Monoclinic Y4Hf3ZrSb4 from first principles

This crystal was modelled from YZrSb (I4/mmm) by replacing 75% of the Zr by Hf in an ordered pattern.

Method
We optimised the atoms and lattice with plane-wave r2SCAN in our DFT code, keeping the symmetry. For comparison we relaxed it with the hybrid HSE06 (our DFT code), PBEsol (our DFT code) and the machine-learned potential SevenNet-0.

Computing times, on virtual CPUs of a shared AMD EPYC server
Method | k-points | One run
r2SCAN (our DFT code) | 6×6×6 | 2.6 min on 2 CPUs
PBEsol (our DFT code) | 6×6×6 | 2.9 min on 1 CPU
r2SCAN+rVV10 (our DFT code) | 6×6×6 | 81 s on 2 CPUs
HSE06 (our DFT code) | 6×6×6 | 3.3 min on 16 CPUs
SevenNet-0 | n/a | under 1 s on 1 CPU
One run is the wall time to compute the 12-atom cell from scratch, at fixed geometry with those k-points, plus any analysis of its bands, orbitals and charges, which differs between methods.

HSE06 tends to make a metal's bands too wide and its moments too large, so a GGA is often nearer to measurement. The density of states is a broadened average over interpolated bands, and can be 20% or more from the value at the Fermi level itself.

Properties
Property | r2SCAN | HSE06 | PBEsol | SevenNet-0
Formation energy (eV/atom) | −0.873 | −0.881 | −0.820 | −0.777
Volume per atom (Å³) | 25.11 | 25.00 | 24.19 | 25.23
Bulk modulus (GPa) | n/a | n/a | 89 | 83
Density of states within 0.4 eV of E_F (states/eV per atom) | 0.89 | 0.75 | 0.90 | n/a
Shear modulus (GPa) | n/a | n/a | 47 | 25
Debye temperature from elasticity (K) | n/a | n/a | 270 | 202

It has no band gap in r2SCAN, and the states at the Fermi level are mainly Y d and Hf d. It has none in HSE06 either. GAM in the program VASP disagrees on the formation energy, giving −0.516 eV/atom.

Stability
At 0 K, r2SCAN finds a vibration that is very soft or unstable.

Structure
data_Y4Hf3ZrSb4
_symmetry_space_group_name_H-M 'C2/m'
_symmetry_Int_Tables_number 12
_cell_length_a 6.032
_cell_length_b 16.564
_cell_length_c 6.032
_cell_angle_alpha 90
_cell_angle_beta 90.32
_cell_angle_gamma 90
loop_
_atom_site_label
_atom_site_fract_x
_atom_site_fract_y
_atom_site_fract_z
Y1 0.2492 0.1763 0.2494
Zr1 0 0 0
Hf1 0 0.5 0.5
Hf2 0 0 0.5
Hf3 0 0.5 0
Sb1 0.2488 0.3686 0.2512